Crystal record: ScAsSe (I4/mmm)

The starting structure is a calculated one from the Alexandria database (agm003600674).

PBEsol: plane-wave DFT (our DFT code), gave the structure
PET-OMat-S: machine-learned potential, relaxed for itself
r2SCAN: meta-GGA DFT (our DFT code), relaxed for itself
HSE12s: hybrid DFT (our DFT code), relaxed for itself

Computing times, on virtual CPUs of a shared AMD EPYC server
Method | k-points | One run
PBEsol (our DFT code) | 9×9×9 | 31 s on 1 CPU
r2SCAN (our DFT code) | 9×9×9 | 24 s on 1 CPU
HSE12s (our DFT code) | 9×9×9 | 48 s on 12 CPUs
HSE06 (our DFT code) | 9×9×9 | 36 s on 12 CPUs
HSE06 (VASP) | 8×8×8 | not given
PET-OMat-S | n/a | under 1 s on 1 CPU
One run is the wall time to compute the 6-atom cell from scratch, at fixed geometry with those k-points, plus any analysis of its bands, orbitals and charges, which differs between methods. HSE06 (VASP) takes its exact exchange from every second k-point along each axis.

HSE12s is a refit of the screened hybrid HSE06, with more exact exchange of half the range.

The crystal is tetragonal (I4/mmm). Its primitive cell in fractional coordinates:
a, b, c = 3.71, 3.71, 8.692 Å; α, β, γ = 102.32°, 77.68°, 90°
Sc 0.14 0.86 0.7199
Sc 0.86 0.14 0.2801
As 0.5 0 0
As 0 0.5 0
Se 0.311 0.689 0.378
Se 0.689 0.311 0.622

Property | PBEsol | PET-OMat-S | r2SCAN | HSE12s
Formation energy (eV/atom) | −1.274 | −1.206 | −1.375 | n/a
Volume per atom (Å³) | 19.01 | 19.94 | 19.67 | 19.46
Bulk modulus (GPa) | 92 | 78 | 90 | n/a
Shear modulus (GPa) | 54 | 50 | 51 | n/a
Debye temperature from elasticity (K) | 379 | 367 | 372 | n/a
Highest TO phonon at Γ (cm⁻¹) | 227 | 214 | 217 | n/a

It has no band gap in PBEsol.

At 0 K, PBEsol finds it unstable, with imaginary vibration at the zone centre (down to 142i cm⁻¹).